Relaxed structures: Al3Sb2As

In Al3Sb2As, one Al atom in 12 (next to 1 As and 3 Sb) was replaced by Ge, Sn or Hg. All runs used one cell of 24 atoms, in which the atoms and the lattice relaxed.

Ge substituting for Al (next to 1 As and 3 Sb) in Al3Sb2As (P3m1), 1 in 12, spin-polarized, relaxed in PBE (GPAW):
{"group": "P3m1", "cell": {"a": 8.61, "c": 10.493}, "sites": [["Al", "1b", "1/3", "2/3", 0.3188], ["Al", "1c", "2/3", "1/3", 0.6655], ["Al", "3d", 0.1668, 0.3336, 0.6655], ["Al", "3d", 0.3339, 0.1669, 0.3189], ["Al", "3d", 0.5017, 0.0034, 0.0165], ["As", "1a", 0, 0, 0.2537], ["As", "3d", 0.5001, 0.0003, 0.2528], ["Ge", "1a", 0, 0, 0.0099], ["Sb", "1b", "1/3", "2/3", 0.5756], ["Sb", "1c", "2/3", "1/3", 0.9218], ["Sb", "3d", 0.1712, 0.3423, 0.9217], ["Sb", "3d", 0.3329, 0.1665, 0.5761]]}

Sn substituting for Al (next to 1 As and 3 Sb) in Al3Sb2As (P3m1), 1 in 12, relaxed in PBE (GPAW):
{"group": "P3m1", "cell": {"a": 8.641, "c": 10.542}, "sites": [["Al", "1b", "1/3", "2/3", 0.3161], ["Al", "1c", "2/3", "1/3", 0.667], ["Al", "3d", 0.1675, 0.3349, 0.6617], ["Al", "3d", 0.3364, 0.1682, 0.3205], ["Al", "3d", 0.5027, 0.0055, 0.0194], ["As", "1a", 0, 0, 0.2628], ["As", "3d", 0.0001, 0.5001, 0.2542], ["Sb", "1b", "1/3", "2/3", 0.5715], ["Sb", "1c", "2/3", "1/3", 0.9222], ["Sb", "3d", 0.1774, 0.3548, 0.9178], ["Sb", "3d", 0.3343, 0.1672, 0.5768], ["Sn", "1a", 0, 0, 0.0092]]}

Hg substituting for Al (next to 1 As and 3 Sb) in Al3Sb2As (P3m1), 1 in 12, relaxed in PBE (GPAW):
{"group": "P3m1", "cell": {"a": 8.561, "c": 10.644}, "sites": [["Al", "1b", "1/3", "2/3", 0.316], ["Al", "1c", "2/3", "1/3", 0.672], ["Al", "3d", 0.1682, 0.3364, 0.6634], ["Al", "3d", 0.3336, 0.1668, 0.324], ["Al", "3d", 0.5001, 0.0003, 0.0152], ["As", "1a", 0, 0, 0.2676], ["As", "3d", 0.5003, 0.0006, 0.2497], ["Hg", "1a", 0, 0, 0.0211], ["Sb", "1b", "1/3", "2/3", 0.5674], ["Sb", "1c", "2/3", "1/3", 0.9235], ["Sb", "3d", 0.1726, 0.3451, 0.9144], ["Sb", "3d", 0.3365, 0.1682, 0.5775]]}
